Relaxed structures: Y3AgZn2

Films of Y3AgZn2 with (101) faces were cut to different thicknesses. Each has the bulk's composition, and bare surfaces. Indices refer to the conventional cell of the ordered crystal (P4/mmm). On the cubic axes of the simpler crystal in which Zn and Ag aren't told apart, (101) is of the type {310}. The in-plane lattice was held at the bulk's, and all atoms relaxed.

Y3AgZn2 (P4/mmm), relaxed in r2SCAN+D3(BJ)-ATM:
{"group": "P4/mmm", "cell": {"a": 3.564, "c": 10.715}, "sites": [["Ag", "1d", 0.5, 0.5, 0.5], ["Y", "1a", 0, 0, 0], ["Y", "2g", 0, 0, 0.3275], ["Zn", "2h", 0.5, 0.5, 0.1616]]}

The (101) surface of Y3AgZn2 (P4/mmm), 6.7 Å film, relaxed in r2SCAN:
12
Lattice="11.3423 0 0 0 3.5808 0 0 0 18.6338" pbc="T T F"
Y 6.775 0 6.569
Zn 1.568 1.79 6.722
Ag 4.362 1.79 7.449
Y 10.347 0 7.709
Zn 8.072 1.79 8.6
Y 2.249 0 8.883
Y 5.675 0 9.751
Zn 11.194 1.79 10.034
Y 8.919 0 10.925
Ag 3.561 1.79 11.184
Zn 6.356 1.79 11.912
Y 1.149 0 12.065

The (101) surface of Y3AgZn2 (P4/mmm), 6.7 Å film, relaxed in PBEsol:
12
Lattice="11.1718 0 0 0 3.541 0 0 0 18.6338" pbc="T T F"
Y 6.687 0 6.593
Zn 1.565 1.771 6.735
Ag 4.318 1.771 7.47
Y 10.195 0 7.714
Zn 7.953 1.771 8.625
Y 2.218 0 8.907
Y 5.587 0 9.727
Zn 11.024 1.771 10.008
Y 8.781 0 10.92
Ag 3.486 1.771 11.164
Zn 6.24 1.771 11.899
Y 1.118 0 12.041

The (101) surface of Y3AgZn2 (P4/mmm), 6.7 Å film, relaxed in r2SCAN+D3(BJ)-ATM:
12
Lattice="11.2915 0 0 0 3.5639 0 0 0 18.6338" pbc="T T F"
Y 6.756 0 6.568
Zn 1.571 1.782 6.72
Ag 4.346 1.782 7.452
Y 10.304 0 7.699
Zn 8.041 1.782 8.613
Y 2.234 0 8.891
Y 5.654 0 9.743
Zn 11.138 1.782 10.02
Y 8.876 0 10.934
Ag 3.542 1.782 11.182
Zn 6.317 1.782 11.914
Y 1.133 0 12.066

The (101) surface of Y3AgZn2 (P4/mmm), 10.1 Å film, relaxed in r2SCAN+D3(BJ)-ATM:
18
Lattice="11.2915 0 0 0 3.5639 0 0 0 21.9923" pbc="T T F"
Zn 1.411 1.782 6.588
Y 6.705 0 6.661
Y 10.238 0 7.604
Ag 4.468 1.782 7.706
Zn 8.022 1.782 8.673
Y 2.209 0 8.76
Zn 11.191 1.782 9.833
Y 5.726 0 9.904
Y 9.023 0 10.996
Ag 3.377 1.782 10.996
Y 1.028 0 12.088
Zn 6.855 1.782 12.16
Y 4.545 0 13.232
Zn 10.023 1.782 13.32
Ag 2.286 1.782 14.287
Y 7.808 0 14.389
Y 0.049 0 15.332
Zn 5.343 1.782 15.405

The (101) surface of Y3AgZn2 (P4/mmm), 13.4 Å film, relaxed in r2SCAN:
24
Lattice="11.3423 0 0 0 3.5808 0 0 0 25.3507" pbc="T T F"
Y 6.729 0 6.629
Zn 1.43 1.79 6.55
Y 10.311 0 7.562
Ag 4.51 1.79 7.689
Zn 8.073 1.79 8.604
Y 2.241 0 8.725
Zn 11.268 1.79 9.786
Y 5.757 0 9.902
Y 9.049 0 10.943
Ag 3.423 1.79 11.019
Y 1.055 0 12.083
Zn 6.868 1.79 12.162
Zn 10.119 1.79 13.188
Y 4.59 0 13.268
Ag 2.222 1.79 14.332
Y 7.939 0 14.408
Y 11.23 0 15.448
Zn 5.719 1.79 15.565
Y 3.404 0 16.626
Zn 8.914 1.79 16.747
Ag 1.135 1.79 17.662
Y 6.676 0 17.789
Y 10.258 0 18.722
Zn 4.215 1.79 18.801

The (101) surface of Y3AgZn2 (P4/mmm), 13.4 Å film, relaxed in PBEsol:
24
Lattice="11.1718 0 0 0 3.541 0 0 0 25.3507" pbc="T T F"
Zn 1.478 1.771 6.627
Y 6.626 0 6.697
Y 10.168 0 7.596
Ag 4.421 1.771 7.729
Zn 7.968 1.771 8.655
Y 2.201 0 8.805
Zn 11.074 1.771 9.815
Y 5.673 0 9.925
Y 8.91 0 10.964
Ag 3.379 1.771 11.054
Y 1.028 0 12.088
Zn 6.77 1.771 12.172
Zn 9.962 1.771 13.178
Y 4.532 0 13.263
Ag 2.181 1.771 14.296
Y 7.822 0 14.387
Y 11.059 0 15.426
Zn 5.658 1.771 15.536
Y 3.359 0 16.546
Zn 8.764 1.771 16.695
Ag 1.139 1.771 17.622
Y 6.564 0 17.755
Y 10.106 0 18.654
Zn 4.082 1.771 18.723

The (101) surface of Y3AgZn2 (P4/mmm), 13.4 Å film, relaxed in r2SCAN+D3(BJ)-ATM:
24
Lattice="11.2915 0 0 0 3.5639 0 0 0 25.3507" pbc="T T F"
Y 6.701 0 6.64
Zn 1.47 1.782 6.573
Y 10.271 0 7.566
Ag 4.469 1.782 7.686
Zn 8.045 1.782 8.624
Y 2.223 0 8.757
Zn 11.201 1.782 9.797
Y 5.731 0 9.904
Y 9.005 0 10.954
Ag 3.416 1.782 11.036
Y 1.045 0 12.083
Zn 6.829 1.782 12.158
Zn 10.082 1.782 13.193
Y 4.574 0 13.268
Ag 2.204 1.782 14.315
Y 7.906 0 14.397
Y 11.181 0 15.447
Zn 5.71 1.782 15.554
Y 3.396 0 16.593
Zn 8.866 1.782 16.727
Ag 1.151 1.782 17.665
Y 6.64 0 17.785
Y 10.21 0 18.711
Zn 4.149 1.782 18.778
